Relaxed structures: ZnSe

The crystal structure of ZnSe was changed from R-3m to rocksalt or NiAs type. The composition was held, and the atoms and the lattice relaxed within each structure's symmetry.

ZnSe (R-3m), unstable to distortion according to a learned potential, relaxed in r2SCAN+D3(BJ) (VASP):
{"group": "R-3m", "cell": {"a": 4.015, "c": 21.313}, "sites": [["Se", "6c", 0, 0, 0.0876], ["Zn", "6c", 0, 0, 0.2109]]}

ZnSe (R-3m), unstable to distortion according to a learned potential, relaxed in LDA (SIESTA):
{"group": "R-3m", "cell": {"a": 3.973, "c": 21.02}, "sites": [["Se", "6c", 0, 0, 0.0845], ["Zn", "6c", 0, 0, 0.2081]]}

ZnSe (Fm-3m), unstable to distortion according to a learned potential, relaxed in r2SCAN+D3(BJ) (VASP):
{"group": "Fm-3m", "cell": {"a": 5.282}, "sites": [["Se", "4b", 0, 0, 0.5], ["Zn", "4a", 0, 0, 0]]}

ZnSe (Fm-3m), unstable to distortion according to a learned potential, relaxed in rev-vdW-DF2 (VASP):
{"group": "Fm-3m", "cell": {"a": 5.341}, "sites": [["Se", "4b", 0, 0, 0.5], ["Zn", "4a", 0, 0, 0]]}

ZnSe (Fm-3m), unstable to distortion according to a learned potential, relaxed in LDA (SIESTA):
{"group": "Fm-3m", "cell": {"a": 5.268}, "sites": [["Se", "4b", 0, 0, 0.5], ["Zn", "4a", 0, 0, 0]]}

ZnSe (P63/mmc), unstable to distortion according to a learned potential, relaxed in r2SCAN+D3(BJ) (VASP):
{"group": "P6_3/mmc", "cell": {"a": 3.756, "c": 6.096}, "sites": [["Se", "2c", "1/3", "2/3", 0.25], ["Zn", "2a", 0, 0, 0]]}

ZnSe (P63/mmc), unstable to distortion according to a learned potential, relaxed in rev-vdW-DF2 (VASP):
{"group": "P6_3/mmc", "cell": {"a": 3.792, "c": 6.174}, "sites": [["Se", "2c", "1/3", "2/3", 0.25], ["Zn", "2a", 0, 0, 0]]}

ZnSe (P63/mmc), unstable to distortion according to a learned potential, relaxed in LDA (SIESTA):
{"group": "P6_3/mmc", "cell": {"a": 3.752, "c": 6.048}, "sites": [["Se", "2c", "1/3", "2/3", 0.25], ["Zn", "2a", 0, 0, 0]]}
